HfTiNb2N4 (P2/m)

The starting structure is that of TiN (Fm-3m), with 1/2 of the Ti replaced by Nb and 1/4 of the Ti replaced by Hf in one ordered arrangement.

Structure relaxed by PBEsol in the program VASP. Relaxed separately: the machine-learned potential PET-OMat-S.

Computing times, on virtual CPUs of a shared server
Method | k-points | One run
PBEsol (VASP) | 8×13×8 | 2.9 min on 4 CPUs
PET-OMat-S | n/a | under 1 s on 1 CPU
One run is the wall time to compute the 8-atom cell from scratch, at fixed geometry with those k-points, plus any analysis of its bands, orbitals and charges, which differs between methods.

A machine-learned potential finds that this structure, once disturbed, distorts and gains at least 13 meV per atom. The density of states is a broadened average over interpolated bands, and can be 20% or more from the value at the Fermi level itself. The k-mesh alone can make changes of about 3% in the density of states, so its trend here is hardly resolved.

The crystal is monoclinic (P2/m). Its primitive cell in extended XYZ format, in Å:
8
Lattice="0 5.3269 -0.0001 3.086 0 0 0 -1.7813 -5.0762" pbc="T T T"
N 0 -0.038 -3.753
N 0 3.583 -1.323
N 1.543 2.693 -3.77
N 1.543 0.852 -1.306
Ti 1.543 -0.891 -2.538
Nb 0 0 0
Nb 1.543 2.663 0
Hf 0 1.773 -2.538

Property | PBEsol | PET-OMat-S
Formation energy (eV/atom) | −1.603 | −1.380
Volume per atom (Å³) | 10.43 | 10.87
Bulk modulus (GPa) | n/a | 278
Density of states at E_F (states/eV per atom) | 0.40 | n/a

It has no band gap in PBEsol, and the states at the Fermi level are mainly Nb d and Ti d.

At 0 K, PET-OMat-S finds it unstable, with imaginary vibration at the zone centre (down to 187i cm⁻¹).